Relaxed structures: KInS2

In KInS2, every In atom was replaced by Al, Sc or Lu. Each began in the structure of KInS2, and the atoms and the lattice relaxed within its symmetry.

KInS2 (R-3m), relaxed in r2SCAN (VASP):
{"group": "R-3m", "cell": {"a": 3.9, "c": 21.858}, "sites": [["In", "3b", 0, 0, 0.5], ["K", "3a", 0, 0, 0], ["S", "6c", 0, 0, 0.232]]}

KInS2 (R-3m), relaxed in SOGGA (VASP):
{"group": "R-3m", "cell": {"a": 3.859, "c": 21.664}, "sites": [["In", "3b", 0, 0, 0.5], ["K", "3a", 0, 0, 0], ["S", "6c", 0, 0, 0.2322]]}

KInS2 (R-3m), relaxed in LDA (GPAW):
{"group": "R-3m", "cell": {"a": 3.83, "c": 21.262}, "sites": [["In", "3b", 0, 0, 0.5], ["K", "3a", 0, 0, 0], ["S", "6c", 0, 0, 0.2331]]}

KInS2 (R-3m), relaxed in HSE06 (VASP):
{"group": "R-3m", "cell": {"a": 3.896, "c": 21.892}, "sites": [["In", "3b", 0, 0, 0.5], ["K", "3a", 0, 0, 0], ["S", "6c", 0, 0, 0.2313]]}

KInS2 (R-3m), relaxed in WC (SIESTA):
{"group": "R-3m", "cell": {"a": 3.905, "c": 21.753}, "sites": [["In", "3b", 0, 0, 0.5], ["K", "3a", 0, 0, 0], ["S", "6c", 0, 0, 0.2326]]}

KAlS2 (R-3m), relaxed in PBEsol (VASP):
{"group": "R-3m", "cell": {"a": 3.603, "c": 21.497}, "sites": [["Al", "3b", 0, 0, 0.5], ["K", "3a", 0, 0, 0], ["S", "6c", 0, 0, 0.2271]]}

KAlS2 (R-3m), relaxed in SOGGA (VASP):
{"group": "R-3m", "cell": {"a": 3.589, "c": 21.471}, "sites": [["Al", "3b", 0, 0, 0.5], ["K", "3a", 0, 0, 0], ["S", "6c", 0, 0, 0.2271]]}

KAlS2 (R-3m), relaxed in LDA (GPAW):
{"group": "R-3m", "cell": {"a": 3.57, "c": 21.148}, "sites": [["Al", "3b", 0, 0, 0.5], ["K", "3a", 0, 0, 0], ["S", "6c", 0, 0, 0.2278]]}

KAlS2 (R-3m), relaxed in HSE06 (VASP):
{"group": "R-3m", "cell": {"a": 3.614, "c": 21.665}, "sites": [["Al", "3b", 0, 0, 0.5], ["K", "3a", 0, 0, 0], ["S", "6c", 0, 0, 0.2263]]}

KAlS2 (R-3m), relaxed in WC (SIESTA):
{"group": "R-3m", "cell": {"a": 3.627, "c": 21.543}, "sites": [["Al", "3b", 0, 0, 0.5], ["K", "3a", 0, 0, 0], ["S", "6c", 0, 0, 0.2275]]}

KScS2 (R-3m), relaxed in r2SCAN (VASP):
{"group": "R-3m", "cell": {"a": 3.83, "c": 21.775}, "sites": [["K", "3a", 0, 0, 0], ["S", "6c", 0, 0, 0.2311], ["Sc", "3b", 0, 0, 0.5]]}

KScS2 (R-3m), relaxed in PBEsol (VASP):
{"group": "R-3m", "cell": {"a": 3.785, "c": 21.587}, "sites": [["K", "3a", 0, 0, 0], ["S", "6c", 0, 0, 0.2313], ["Sc", "3b", 0, 0, 0.5]]}

KScS2 (R-3m), relaxed in SOGGA (VASP):
{"group": "R-3m", "cell": {"a": 3.771, "c": 21.561}, "sites": [["K", "3a", 0, 0, 0], ["S", "6c", 0, 0, 0.2313], ["Sc", "3b", 0, 0, 0.5]]}

KScS2 (R-3m), relaxed in LDA (GPAW):
{"group": "R-3m", "cell": {"a": 3.735, "c": 21.211}, "sites": [["K", "3a", 0, 0, 0], ["S", "6c", 0, 0, 0.232], ["Sc", "3b", 0, 0, 0.5]]}

KScS2 (R-3m), relaxed in WC (SIESTA):
{"group": "R-3m", "cell": {"a": 3.788, "c": 21.631}, "sites": [["K", "3a", 0, 0, 0], ["S", "6c", 0, 0, 0.2312], ["Sc", "3b", 0, 0, 0.5]]}

KLuS2 (R-3m), relaxed in r2SCAN (VASP):
{"group": "R-3m", "cell": {"a": 3.956, "c": 21.911}, "sites": [["K", "3a", 0, 0, 0], ["Lu", "3b", 0, 0, 0.5], ["S", "6c", 0, 0, 0.2332]]}

KLuS2 (R-3m), relaxed in SOGGA (VASP):
{"group": "R-3m", "cell": {"a": 3.897, "c": 21.706}, "sites": [["K", "3a", 0, 0, 0], ["Lu", "3b", 0, 0, 0.5], ["S", "6c", 0, 0, 0.2335]]}

KLuS2 (R-3m), relaxed in LDA (GPAW):
{"group": "R-3m", "cell": {"a": 3.861, "c": 21.33}, "sites": [["K", "3a", 0, 0, 0], ["Lu", "3b", 0, 0, 0.5], ["S", "6c", 0, 0, 0.2343]]}

KLuS2 (R-3m), relaxed in HSE06 (VASP):
{"group": "R-3m", "cell": {"a": 3.976, "c": 22.025}, "sites": [["K", "3a", 0, 0, 0], ["Lu", "3b", 0, 0, 0.5], ["S", "6c", 0, 0, 0.2329]]}

KLuS2 (R-3m), relaxed in WC (SIESTA):
{"group": "R-3m", "cell": {"a": 3.916, "c": 21.774}, "sites": [["K", "3a", 0, 0, 0], ["Lu", "3b", 0, 0, 0.5], ["S", "6c", 0, 0, 0.2335]]}

KLuS2 (R-3m), held on the lattice of KInS2, relaxed in r2SCAN (VASP):
{"group": "R-3m", "cell": {"a": 3.901, "c": 21.859}, "sites": [["K", "3a", 0, 0, 0], ["Lu", "3b", 0, 0, 0.5], ["S", "6c", 0, 0, 0.2339]]}

KLuS2 (R-3m), held on the lattice of KInS2, relaxed in PBEsol (VASP):
{"group": "R-3m", "cell": {"a": 3.877, "c": 21.688}, "sites": [["K", "3a", 0, 0, 0], ["Lu", "3b", 0, 0, 0.5], ["S", "6c", 0, 0, 0.234]]}

KLuS2 (R-3m), held on the lattice of KInS2, relaxed in SOGGA (VASP):
{"group": "R-3m", "cell": {"a": 3.859, "c": 21.664}, "sites": [["K", "3a", 0, 0, 0], ["Lu", "3b", 0, 0, 0.5], ["S", "6c", 0, 0, 0.2341]]}

KLuS2 (R-3m), held on the lattice of KInS2, relaxed in LDA (GPAW):
{"group": "R-3m", "cell": {"a": 3.83, "c": 21.262}, "sites": [["K", "3a", 0, 0, 0], ["Lu", "3b", 0, 0, 0.5], ["S", "6c", 0, 0, 0.2348]]}

KLuS2 (R-3m), held on the lattice of KInS2, relaxed in HSE06 (VASP):
{"group": "R-3m", "cell": {"a": 3.895, "c": 21.895}, "sites": [["K", "3a", 0, 0, 0], ["Lu", "3b", 0, 0, 0.5], ["S", "6c", 0, 0, 0.2341]]}

KLuS2 (R-3m), held on the lattice of KInS2, relaxed in WC (SIESTA):
{"group": "R-3m", "cell": {"a": 3.905, "c": 21.752}, "sites": [["K", "3a", 0, 0, 0], ["Lu", "3b", 0, 0, 0.5], ["S", "6c", 0, 0, 0.2337]]}
